Relaxed structures: SbNbO4

The crystal structure of SbNbO4 was changed from Cmmm to Pnna or P-1. The composition was held, and the atoms and the lattice relaxed within each structure's symmetry.

SbNbO4 (P21/c), relaxed in PBEsol (VASP):
{"group": "P2_1/c", "cell": {"a": 7.557, "b": 5.372, "c": 8.096, "beta": 100.29}, "sites": [["Nb", "4e", 0.3382, 0.7297, 0.1741], ["O", "4e", 0.0988, 0.5342, 0.1894], ["O", "4e", 0.1827, 0.0143, 0.1495], ["O", "4e", 0.326, 0.6695, 0.9504], ["O", "4e", 0.4375, 0.0914, 0.7793], ["Sb", "4e", 0.1492, 0.2213, 0.35]]}
